Relaxed structures: Sc4HfAg

In Sc4HfAg, every Ag atom was replaced by Cu or Cd. Each began in the structure of Sc4HfAg, and the atoms and the lattice relaxed within its symmetry.

Sc4HfAg (P4/mmm), relaxed in PBEsol (our DFT code):
{"group": "P4/mmm", "cell": {"a": 3.173, "c": 13.003}, "sites": [["Ag", "1d", 0.5, 0.5, 0.5], ["Hf", "1a", 0, 0, 0], ["Sc", "2g", 0, 0, 0.3545], ["Sc", "2h", 0.5, 0.5, 0.1673]]}

Sc4HfAg (P4/mmm), relaxed in vdW-DF2 (VASP):
{"group": "P4/mmm", "cell": {"a": 3.259, "c": 13.298}, "sites": [["Ag", "1d", 0.5, 0.5, 0.5], ["Hf", "1a", 0, 0, 0], ["Sc", "2g", 0, 0, 0.3491], ["Sc", "2h", 0.5, 0.5, 0.1678]]}

Sc4HfAg (P4/mmm), relaxed in WC (Quantum ESPRESSO):
{"group": "P4/mmm", "cell": {"a": 3.176, "c": 12.992}, "sites": [["Ag", "1d", 0.5, 0.5, 0.5], ["Hf", "1a", 0, 0, 0], ["Sc", "2g", 0, 0, 0.3545], ["Sc", "2h", 0.5, 0.5, 0.1675]]}

Sc4HfAg (P4/mmm), relaxed in r2SCAN+rVV10 (VASP):
{"group": "P4/mmm", "cell": {"a": 3.214, "c": 13.191}, "sites": [["Ag", "1d", 0.5, 0.5, 0.5], ["Hf", "1a", 0, 0, 0], ["Sc", "2g", 0, 0, 0.3578], ["Sc", "2h", 0.5, 0.5, 0.1679]]}

Sc4HfCu (P4/mmm), relaxed in PBEsol (our DFT code):
{"group": "P4/mmm", "cell": {"a": 3.154, "c": 12.65}, "sites": [["Cu", "1d", 0.5, 0.5, 0.5], ["Hf", "1a", 0, 0, 0], ["Sc", "2g", 0, 0, 0.3718], ["Sc", "2h", 0.5, 0.5, 0.1726]]}

Sc4HfCu (P4/mmm), relaxed in vdW-DF2 (VASP):
{"group": "P4/mmm", "cell": {"a": 3.239, "c": 12.872}, "sites": [["Cu", "1d", 0.5, 0.5, 0.5], ["Hf", "1a", 0, 0, 0], ["Sc", "2g", 0, 0, 0.3685], ["Sc", "2h", 0.5, 0.5, 0.1738]]}

Sc4HfCu (P4/mmm), relaxed in WC (Quantum ESPRESSO):
{"group": "P4/mmm", "cell": {"a": 3.157, "c": 12.634}, "sites": [["Cu", "1d", 0.5, 0.5, 0.5], ["Hf", "1a", 0, 0, 0], ["Sc", "2g", 0, 0, 0.3718], ["Sc", "2h", 0.5, 0.5, 0.1727]]}

Sc4HfCu (P4/mmm), relaxed in r2SCAN+rVV10 (VASP):
{"group": "P4/mmm", "cell": {"a": 3.185, "c": 12.911}, "sites": [["Cu", "1d", 0.5, 0.5, 0.5], ["Hf", "1a", 0, 0, 0], ["Sc", "2g", 0, 0, 0.3741], ["Sc", "2h", 0.5, 0.5, 0.1728]]}

Sc4HfCd (P4/mmm), relaxed in PBEsol (our DFT code):
{"group": "P4/mmm", "cell": {"a": 3.177, "c": 13.278}, "sites": [["Cd", "1d", 0.5, 0.5, 0.5], ["Hf", "1a", 0, 0, 0], ["Sc", "2g", 0, 0, 0.3442], ["Sc", "2h", 0.5, 0.5, 0.1643]]}

Sc4HfCd (P4/mmm), relaxed in vdW-DF2 (VASP):
{"group": "P4/mmm", "cell": {"a": 3.265, "c": 13.576}, "sites": [["Cd", "1d", 0.5, 0.5, 0.5], ["Hf", "1a", 0, 0, 0], ["Sc", "2g", 0, 0, 0.3392], ["Sc", "2h", 0.5, 0.5, 0.1643]]}

Sc4HfCd (P4/mmm), relaxed in WC (Quantum ESPRESSO):
{"group": "P4/mmm", "cell": {"a": 3.178, "c": 13.248}, "sites": [["Cd", "1d", 0.5, 0.5, 0.5], ["Hf", "1a", 0, 0, 0], ["Sc", "2g", 0, 0, 0.3439], ["Sc", "2h", 0.5, 0.5, 0.1644]]}

Sc4HfCd (P4/mmm), relaxed in r2SCAN+rVV10 (VASP):
{"group": "P4/mmm", "cell": {"a": 3.209, "c": 13.52}, "sites": [["Cd", "1d", 0.5, 0.5, 0.5], ["Hf", "1a", 0, 0, 0], ["Sc", "2g", 0, 0, 0.3465], ["Sc", "2h", 0.5, 0.5, 0.1646]]}

Sc4HfCu (P4/mmm), held on the lattice of Sc4HfAg, relaxed in r2SCAN (our DFT code):
{"group": "P4/mmm", "cell": {"a": 3.225, "c": 13.209}, "sites": [["Cu", "1d", 0.5, 0.5, 0.5], ["Hf", "1a", 0, 0, 0], ["Sc", "2g", 0, 0, 0.376], ["Sc", "2h", 0.5, 0.5, 0.1718]]}

Sc4HfCu (P4/mmm), held on the lattice of Sc4HfAg, relaxed in PBEsol (our DFT code):
{"group": "P4/mmm", "cell": {"a": 3.173, "c": 13.003}, "sites": [["Cu", "1d", 0.5, 0.5, 0.5], ["Hf", "1a", 0, 0, 0], ["Sc", "2g", 0, 0, 0.3735], ["Sc", "2h", 0.5, 0.5, 0.1717]]}

Sc4HfCu (P4/mmm), held on the lattice of Sc4HfAg, relaxed in vdW-DF2 (VASP):
{"group": "P4/mmm", "cell": {"a": 3.259, "c": 13.297}, "sites": [["Cu", "1d", 0.5, 0.5, 0.5], ["Hf", "1a", 0, 0, 0], ["Sc", "2g", 0, 0, 0.37], ["Sc", "2h", 0.5, 0.5, 0.1727]]}

Sc4HfCu (P4/mmm), held on the lattice of Sc4HfAg, relaxed in WC (Quantum ESPRESSO):
{"group": "P4/mmm", "cell": {"a": 3.176, "c": 12.991}, "sites": [["Cu", "1d", 0.5, 0.5, 0.5], ["Hf", "1a", 0, 0, 0], ["Sc", "2g", 0, 0, 0.3735], ["Sc", "2h", 0.5, 0.5, 0.1718]]}

Sc4HfCu (P4/mmm), held on the lattice of Sc4HfAg, relaxed in r2SCAN+rVV10 (VASP):
{"group": "P4/mmm", "cell": {"a": 3.214, "c": 13.191}, "sites": [["Cu", "1d", 0.5, 0.5, 0.5], ["Hf", "1a", 0, 0, 0], ["Sc", "2g", 0, 0, 0.3755], ["Sc", "2h", 0.5, 0.5, 0.172]]}
